Relaxed structures: GeSi2N4

In GeSi2N4, a fraction x of the Si atoms was replaced by Sn. Every composition used one cell of 14 atoms with 4 of these sites, and the atoms and the lattice relaxed.

Ge2SnSi3N8 (Pm), relaxed in PBEsol (VASP):
{"group": "Pm", "cell": {"a": 7.812, "b": 3.046, "c": 7.945, "beta": 118.18}, "sites": [["Ge", "1a", 0.1556, 0, 0.7531], ["Ge", "1a", 0.2424, 0, 0.4252], ["N", "1a", 0.2617, 0, 0.008], ["N", "1a", 0.3499, 0, 0.6878], ["N", "1a", 0.703, 0, 0.6703], ["N", "1a", 0.9702, 0, 0.2863], ["N", "1b", 0.0106, 0.5, 0.671], ["N", "1b", 0.3322, 0.5, 0.3735], ["N", "1b", 0.674, 0.5, 0.9734], ["N", "1b", 0.6926, 0.5, 0.3419], ["Si", "1a", 0.6018, 0, 0.8301], ["Si", "1b", 0.7611, 0.5, 0.5868], ["Si", "1b", 0.8375, 0.5, 0.2283], ["Sn", "1b", 0.4075, 0.5, 0.1641]]}
